La2Cu3Si (Pmm2)

La2Cu3Si was modelled from La2Pt3Si (Pmm2) by replacing Pt by Cu.

PBEsol: plane-wave DFT, gave the structure
HSE06: hybrid DFT, relaxed for itself

Computing times, on virtual CPUs of a shared AMD EPYC server
Method | k-points | One run
PBEsol | 10×9×5 | 39 s on 1 CPU
r2SCAN | 10×9×5 | 55 s on 1 CPU
HSE06 | 8×7×4 | 1.9 min on 4 CPUs
One run is the wall time to compute the 6-atom cell from scratch, at fixed geometry with those k-points, plus any analysis of its bands, orbitals and charges, which differs between methods.

The plasma energy is the unscreened one, from the bands' slopes on the Fermi surface, which was sampled on a fine grid of its own, and not on the k-mesh. It is not the plasmon's energy, which is shifted by transitions between bands. Among metals that have been measured, Drude fits to optical data mostly come within 10% of such values for simple and noble metals. They are up to about 40% lower for transition metals and their compounds, and lower still for strongly correlated ones. The mean over directions is a root mean square. The resistivity is only the part that phonons cause in a perfect, ordered crystal, by the Boltzmann equation with harmonic phonons and no thermal expansion. In tests, half of 74 compounds measured 1.1 to 2 times r2SCAN's value, or 1.2 to 2.1 times PBEsol's, in part from their defects. A quarter measured more, carbides often several times as much, and a few about a third less than was computed. The mean over directions is the inverse of the mean conductivity, and is near a polycrystal's value. HSE06 tends to make a metal's bands too wide and its moments too large, so a GGA is often nearer to measurement.

The crystal is orthorhombic (Pmm2). Its primitive cell in POSCAR format:
La2Cu3Si
1.0
4.0478 0 0
0 4.1281 0
0 0 7.3382
Si La Cu
1 2 3
Direct
0.5 0.5 0.8174
0 0 0.9848
0 0.5 0.4918
0.5 0 0.3271
0.5 0 0.6627
0.5 0.5 0.145

Method | Formation energy (eV/atom) | Volume per atom (Å³) | Resistivity from phonons at 300 K (mean over directions), in μΩ cm | Drude plasma energy (mean over directions), in eV
PBEsol | −0.355 | 20.44 | 52.4 | 3.12
HSE06 | −0.400 | 21.66 | n/a | n/a

It has no band gap in PBEsol. It has none in HSE06 either.

At 0 K, PBEsol finds no imaginary vibration in a supercell of 108 atoms.